Relaxed structures: Mg2Cu

A uniaxial stress strained Mg2Cu along [010]. Positive strain is tensile. The atoms and the rest of the lattice relaxed, so that the only stress is the imposed one.

Mg2Cu (Fddd), -2% uniaxial strain along [010], relaxed in r2SCAN (VASP):
{"group": "Fddd", "origin": 2, "cell": {"a": 5.255, "b": 8.77, "c": 18.23}, "sites": [["Cu", "16g", 0.125, 0.125, 0.4985], ["Mg", "16f", 0.125, 0.2924, 0.625], ["Mg", "16g", 0.125, 0.125, 0.042]]}

Mg2Cu (Fddd), -2% uniaxial strain along [010], relaxed in PBEsol (VASP):
{"group": "Fddd", "origin": 2, "cell": {"a": 5.266, "b": 8.741, "c": 18.204}, "sites": [["Cu", "16g", 0.125, 0.125, 0.2514], ["Mg", "16f", 0.125, 0.2928, 0.125], ["Mg", "16g", 0.125, 0.125, 0.5419]]}

Mg2Cu (Fddd), -1% uniaxial strain along [010], relaxed in r2SCAN (VASP):
{"group": "Fddd", "origin": 2, "cell": {"a": 5.227, "b": 8.859, "c": 18.222}, "sites": [["Cu", "16g", 0.125, 0.125, 0.2517], ["Mg", "16f", 0.125, 0.2916, 0.125], ["Mg", "16g", 0.125, 0.125, 0.5418]]}

Mg2Cu (Fddd), -1% uniaxial strain along [010], relaxed in PBEsol (VASP):
{"group": "Fddd", "origin": 2, "cell": {"a": 5.24, "b": 8.83, "c": 18.194}, "sites": [["Cu", "16g", 0.125, 0.125, 0.4985], ["Mg", "16f", 0.125, 0.292, 0.625], ["Mg", "16g", 0.125, 0.125, 0.0416]]}

Mg2Cu (Fddd), +1% uniaxial strain along [010], relaxed in r2SCAN (VASP):
{"group": "Fddd", "origin": 2, "cell": {"a": 5.186, "b": 9.038, "c": 18.199}, "sites": [["Cu", "16g", 0.125, 0.125, 0.4982], ["Mg", "16f", 0.125, 0.2899, 0.625], ["Mg", "16g", 0.125, 0.125, 0.0412]]}

Mg2Cu (Fddd), +1% uniaxial strain along [010], relaxed in PBEsol (VASP):
{"group": "Fddd", "origin": 2, "cell": {"a": 5.19, "b": 9.009, "c": 18.176}, "sites": [["Cu", "16g", 0.125, 0.125, 0.4982], ["Mg", "16f", 0.125, 0.2901, 0.625], ["Mg", "16g", 0.125, 0.125, 0.0411]]}

Mg2Cu (Fddd), +2% uniaxial strain along [010], relaxed in r2SCAN (VASP):
{"group": "Fddd", "origin": 2, "cell": {"a": 5.171, "b": 9.128, "c": 18.178}, "sites": [["Cu", "16g", 0.125, 0.125, 0.4981], ["Mg", "16f", 0.125, 0.2891, 0.625], ["Mg", "16g", 0.125, 0.125, 0.0409]]}

Mg2Cu (Fddd), +2% uniaxial strain along [010], relaxed in PBEsol (VASP):
{"group": "Fddd", "origin": 2, "cell": {"a": 5.172, "b": 9.098, "c": 18.158}, "sites": [["Cu", "16g", 0.125, 0.125, 0.2519], ["Mg", "16f", 0.125, 0.2892, 0.125], ["Mg", "16g", 0.125, 0.125, 0.5408]]}

Mg2Cu (Fddd), +2% uniaxial strain along [010], other dimensions held, relaxed in r2SCAN (VASP):
{"group": "Fddd", "origin": 2, "cell": {"a": 5.203, "b": 9.128, "c": 18.214}, "sites": [["Cu", "16g", 0.125, 0.125, 0.498], ["Mg", "16f", 0.125, 0.2893, 0.625], ["Mg", "16g", 0.125, 0.125, 0.0408]]}

Mg2Cu (Fddd), +2% uniaxial strain along [010], other dimensions held, relaxed in PBEsol (VASP):
{"group": "Fddd", "origin": 2, "cell": {"a": 5.214, "b": 9.098, "c": 18.187}, "sites": [["Cu", "16g", 0.125, 0.125, 0.2518], ["Mg", "16f", 0.125, 0.2897, 0.125], ["Mg", "16g", 0.125, 0.125, 0.5406]]}
